Tetragonal BaPbHf2O6 from first principles

This crystal was derived from BaSrHf2O6 (I-42m; itself made from SrHfO3 by substitution) by replacing Sr by Pb.

We optimised the atoms and lattice with plane-wave PBE in VASP, keeping the symmetry. We then ran the hybrid HSE06@PBE (GPAW) on the result. For comparison we relaxed it with the machine-learned potential SevenNet-0.

Computing times, on virtual CPUs of a shared server
Method | k-points | One run
PBE (VASP) | 6×6×6 | not given
HSE06@PBE (GPAW) | 4×4×4 | 5.9 min on 6 CPUs
SevenNet-0 | n/a | under 1 s on 1 CPU
One run is the wall time to compute the 10-atom cell from scratch, at fixed geometry with those k-points, plus any analysis of its bands, orbitals and charges, which differs between methods.

A machine-learned potential finds that this structure, once disturbed, distorts and gains at least 6 meV per atom. Spin-orbit coupling is left out of the properties listed below, though the crystal holds Pb.

The crystal is tetragonal (I-42m). Its primitive cell in JSON:
{"lattice_angstrom": [[-2.9405, 2.9405, 4.1917], [2.9405, -2.9405, 4.1917], [2.9405, 2.9405, -4.1917]], "species": ["O", "O", "O", "O", "O", "O", "Pb", "Ba", "Hf", "Hf"], "fractional": [[0.4761, 0.4761, 0.4372], [0.9611, 0.5239, 0.0], [0.5239, 0.9611, 0.0], [0.0389, 0.0389, 0.5628], [0.5, 0.0, 0.5], [0.0, 0.5, 0.5], [0.5, 0.5, 0.0], [0.0, 0.0, 0.0], [0.25, 0.75, 0.5], [0.75, 0.25, 0.5]]}

Method | Band gap (eV) | Formation energy (eV/atom) | Volume per atom (Å³)
PBE | 3.34 | −2.974 | 14.50
HSE06@PBE | 4.63 | n/a | n/a
SevenNet-0 | n/a | −3.009 | 14.51

In PBE the gap is nearly direct; the valence edge is mainly O p; the conduction edge is mainly Pb p.

A sample of this composition has been made, with a cell that fits Pm-3m (Ma et al., 2022).

At 0 K, SevenNet-0 finds it unstable, with imaginary vibration at the zone centre (down to 62i cm⁻¹).